Relaxed structures: AgCuIn2Te4

In AgCuIn2Te4, one In atom in 8 (site 1 of 2) was replaced by Ge, Cd or Pb. All runs used one cell of 32 atoms, in which the atoms and the lattice relaxed.

AgCuIn2Te4 (I-4), relaxed in PBE (GPAW):
{"group": "I-4", "cell": {"a": 6.449, "c": 12.693}, "sites": [["Ag", "2d", 0, 0.5, 0.75], ["Cu", "2a", 0, 0, 0], ["In", "2b", 0, 0, 0.5], ["In", "2c", 0, 0.5, 0.25], ["Te", "8g", 0.2306, 0.2369, 0.8805]]}

Ge substituting for In (site 1 of 2) in AgCuIn2Te4 (I-4), 1 in 8, spin-polarized, relaxed in PBE (GPAW):
{"group": "I-4", "cell": {"a": 9.099, "c": 25.372}, "sites": [["Ag", "4e", 0, 0, 0.2502], ["Ag", "4f", 0, 0.5, 0.0017], ["Cu", "8g", 0.2463, 0.7468, 0.6261], ["Ge", "2d", 0, 0.5, 0.75], ["In", "2a", 0, 0, 0], ["In", "2b", 0, 0, 0.5], ["In", "2c", 0, 0.5, 0.25], ["In", "8g", 0.2496, 0.2499, 0.6251], ["Te", "8g", 0.0149, 0.7496, 0.6866], ["Te", "8g", 0.0154, 0.2545, 0.9351], ["Te", "8g", 0.0163, 0.7532, 0.1846], ["Te", "8g", 0.0183, 0.2515, 0.4337]]}

Cd substituting for In (site 1 of 2) in AgCuIn2Te4 (I-4), 1 in 8, relaxed in PBE (GPAW):
{"group": "I-4", "cell": {"a": 9.063, "c": 25.523}, "sites": [["Ag", "4e", 0, 0, 0.2514], ["Ag", "4f", 0, 0.5, 0.5018], ["Cd", "2d", 0, 0.5, 0.75], ["Cu", "8g", 0.2471, 0.2491, 0.375], ["In", "2a", 0, 0, 0], ["In", "2b", 0, 0, 0.5], ["In", "2c", 0, 0.5, 0.25], ["In", "8g", 0.2461, 0.2482, 0.626], ["Te", "8g", 0.0157, 0.2557, 0.4358], ["Te", "8g", 0.0158, 0.7541, 0.1848], ["Te", "8g", 0.0165, 0.2522, 0.9338], ["Te", "8g", 0.0178, 0.7526, 0.6847]]}

Pb substituting for In (site 1 of 2) in AgCuIn2Te4 (I-4), 1 in 8, spin-polarized, relaxed in PBE (GPAW):
{"group": "I-4", "cell": {"a": 9.123, "c": 25.673}, "sites": [["Ag", "4e", 0, 0, 0.2482], ["Ag", "4f", 0, 0.5, 0.5026], ["Cu", "8g", 0.2478, 0.2508, 0.376], ["In", "2a", 0, 0, 0], ["In", "2b", 0, 0, 0.5], ["In", "2c", 0, 0.5, 0.25], ["In", "8g", 0.2464, 0.7479, 0.3765], ["Pb", "2d", 0, 0.5, 0.75], ["Te", "8g", 0.0154, 0.7675, 0.6809], ["Te", "8g", 0.0156, 0.2512, 0.9341], ["Te", "8g", 0.016, 0.7519, 0.1843], ["Te", "8g", 0.0172, 0.2563, 0.4369]]}
